Relaxed structures: Nb2W2S7Te

The amount of Sb in Nb2W2S7Te was varied, by putting it in place of one Nb atom (3-fold site) in cells of 36 and 24 atoms. In each cell the atoms and the lattice relaxed.

Nb2W2S7Te (P3m1), relaxed in rVV10:
{"group": "P3m1", "cell": {"a": 3.32, "c": 25.312}, "sites": [["Nb", "1a", 0, 0, 0.3704], ["Nb", "1c", "2/3", "1/3", 0.6095], ["S", "1a", 0, 0, 0.0664], ["S", "1a", 0, 0, 0.1888], ["S", "1a", 0, 0, 0.5493], ["S", "1c", "2/3", "1/3", 0.3075], ["S", "1c", "2/3", "1/3", 0.4332], ["S", "1c", "2/3", "1/3", 0.8236], ["S", "1c", "2/3", "1/3", 0.9461], ["Te", "1a", 0, 0, 0.6931], ["W", "1a", 0, 0, 0.8849], ["W", "1c", "2/3", "1/3", 0.1276]]}

Nb2W2S7Te (P3m1), relaxed in HSE06+D3(BJ):
{"group": "P3m1", "cell": {"a": 3.187, "c": 24.435}, "sites": [["Nb", "1a", 0, 0, 0.369], ["Nb", "1c", "2/3", "1/3", 0.6095], ["S", "1a", 0, 0, 0.0645], ["S", "1a", 0, 0, 0.1903], ["S", "1a", 0, 0, 0.5462], ["S", "1c", "2/3", "1/3", 0.3043], ["S", "1c", "2/3", "1/3", 0.4337], ["S", "1c", "2/3", "1/3", 0.8222], ["S", "1c", "2/3", "1/3", 0.9482], ["Te", "1a", 0, 0, 0.6995], ["W", "1a", 0, 0, 0.8852], ["W", "1c", "2/3", "1/3", 0.1274]]}

Sb substituting for Nb (3-fold site) in Nb2W2S7Te (P3m1), 16.7% Sb, relaxed in r2SCAN+D3(BJ):
{"group": "P31m", "cell": {"a": 5.632, "c": 25.689}, "sites": [["Nb", "2b", "1/3", "2/3", 0.389], ["Nb", "3c", 0, 0.6668, 0.6331], ["S", "1a", 0, 0, 0.051], ["S", "1a", 0, 0, 0.1705], ["S", "1a", 0, 0, 0.5715], ["S", "1a", 0, 0, 0.6945], ["S", "2b", "1/3", "2/3", 0.0509], ["S", "2b", "1/3", "2/3", 0.1702], ["S", "2b", "1/3", "2/3", 0.5719], ["S", "2b", "1/3", "2/3", 0.6946], ["S", "3c", 0, 0.6259, 0.4563], ["S", "3c", 0, 0.6667, 0.8123], ["S", "3c", 0, 0.6667, 0.9316], ["Sb", "1a", 0, 0, 0.4064], ["Te", "3c", 0, 0.6462, 0.3018], ["W", "1a", 0, 0, 0.872], ["W", "2b", "1/3", "2/3", 0.872], ["W", "3c", 0, 0.6667, 0.1106]]}

Sb substituting for Nb (3-fold site) in Nb2W2S7Te (P3m1), 16.7% Sb, relaxed in rVV10:
{"group": "P31m", "cell": {"a": 5.721, "c": 25.855}, "sites": [["Nb", "2b", "1/3", "2/3", 0.3887], ["Nb", "3c", 0, 0.6666, 0.6336], ["S", "1a", 0, 0, 0.0501], ["S", "1a", 0, 0, 0.1706], ["S", "1a", 0, 0, 0.5717], ["S", "1a", 0, 0, 0.6953], ["S", "2b", "1/3", "2/3", 0.05], ["S", "2b", "1/3", "2/3", 0.1703], ["S", "2b", "1/3", "2/3", 0.572], ["S", "2b", "1/3", "2/3", 0.6955], ["S", "3c", 0, 0.6216, 0.4566], ["S", "3c", 0, 0.6667, 0.812], ["S", "3c", 0, 0.6667, 0.9323], ["Sb", "1a", 0, 0, 0.4065], ["Te", "3c", 0, 0.6503, 0.3007], ["W", "1a", 0, 0, 0.8722], ["W", "2b", "1/3", "2/3", 0.8722], ["W", "3c", 0, 0.6667, 0.1102]]}

Sb substituting for Nb (3-fold site) in Nb2W2S7Te (P3m1), 16.7% Sb, relaxed in HSE06+D3(BJ):
{"group": "P31m", "cell": {"a": 5.532, "c": 24.734}, "sites": [["Nb", "2b", "1/3", "2/3", 0.612], ["Nb", "3c", 0, 0.3331, 0.3673], ["S", "1a", 0, 0, 0.3036], ["S", "1a", 0, 0, 0.4313], ["S", "1a", 0, 0, 0.8262], ["S", "1a", 0, 0, 0.9508], ["S", "2b", "1/3", "2/3", 0.3035], ["S", "2b", "1/3", "2/3", 0.4308], ["S", "2b", "1/3", "2/3", 0.8267], ["S", "2b", "1/3", "2/3", 0.9508], ["S", "3c", 0, 0.3333, 0.0657], ["S", "3c", 0, 0.3333, 0.1899], ["S", "3c", 0, 0.3762, 0.5419], ["Sb", "1a", 0, 0, 0.5929], ["Te", "3c", 0, 0.348, 0.7014], ["W", "1a", 0, 0, 0.1277], ["W", "2b", "1/3", "2/3", 0.1277], ["W", "3c", 0, 0.3333, 0.8886]]}

Sb substituting for Nb (3-fold site) in Nb2W2S7Te (P3m1), 25% Sb, relaxed in r2SCAN+D3(BJ):
24
Lattice="3.2639 0 0 -1.6319 2.8266 0 0 0 51.6284" pbc="T T T"
S 0 0 1.468
W 1.632 0.942 2.995
S 0 0 4.524
S 1.632 0.942 7.554
Nb 0 0 9.126
S 1.632 0.942 10.703
S 0 0 13.552
Sb 1.632 0.942 15.264
Te 0 0 18.338
S 1.632 0.942 21.809
W 0 0 23.34
S 1.632 0.942 24.869
S 0 0 27.942
W 1.632 0.942 29.47
S 0 0 30.998
S 1.632 0.942 34.011
Nb 0 0 35.584
S 1.632 0.942 37.157
S 0 0 40.072
Nb 1.632 0.942 41.579
Te 0 0 43.675
S 1.632 0.942 46.974
W 0 0 48.503
S 1.632 0.942 50.033

Sb substituting for Nb (3-fold site) in Nb2W2S7Te (P3m1), 25% Sb, relaxed in rVV10:
24
Lattice="3.3142 0 0 -1.6571 2.8702 0 0 0 51.9454" pbc="T T T"
S 0 0 1.482
W 1.657 0.957 3.032
S 0 0 4.584
S 1.657 0.957 7.596
Nb 0 0 9.189
S 1.657 0.957 10.785
S 0 0 13.632
Sb 1.657 0.957 15.38
Te 0 0 18.508
S 1.657 0.957 21.927
W 0 0 23.48
S 1.657 0.957 25.03
S 0 0 28.067
W 1.657 0.957 29.617
S 0 0 31.167
S 1.657 0.957 34.171
Nb 0 0 35.764
S 1.657 0.957 37.356
S 0 0 40.306
Nb 1.657 0.957 41.833
Te 0 0 43.961
S 1.657 0.957 47.273
W 0 0 48.826
S 1.657 0.957 50.378

Sb substituting for Nb (3-fold site) in Nb2W2S7Te (P3m1), 25% Sb, relaxed in HSE06+D3(BJ):
24
Lattice="3.1965 0 0 -1.5983 2.7683 0 0 0 49.8036" pbc="T T T"
S 0 0 1.405
W 1.598 0.923 2.938
S 0 0 4.474
S 1.598 0.923 7.283
Nb 0 0 8.858
S 1.598 0.923 10.437
S 0 0 13.056
Sb 1.598 0.923 14.767
Te 0 0 17.708
S 1.598 0.923 20.908
W 0 0 22.445
S 1.598 0.923 23.98
S 0 0 26.824
W 1.598 0.923 28.358
S 0 0 29.892
S 1.598 0.923 32.683
Nb 0 0 34.261
S 1.598 0.923 35.838
S 0 0 38.578
Nb 1.598 0.923 40.119
Te 0 0 42.311
S 1.598 0.923 45.305
W 0 0 46.84
S 1.598 0.923 48.376
